Relaxed structures: ErNbC2

In ErNbC2, every Nb atom was replaced by V, Zr or Ta. Each began in the structure of ErNbC2, and the atoms and the lattice relaxed within its symmetry.

ErVC2 (R-3m), held on the lattice of ErNbC2, spin-polarized, relaxed in PBEsol (VASP):
{"group": "R-3m", "cell": {"a": 3.239, "c": 16.438}, "sites": [["C", "6c", 0, 0, 0.2644], ["Er", "3b", 0, 0, 0.5], ["V", "3a", 0, 0, 0]]}
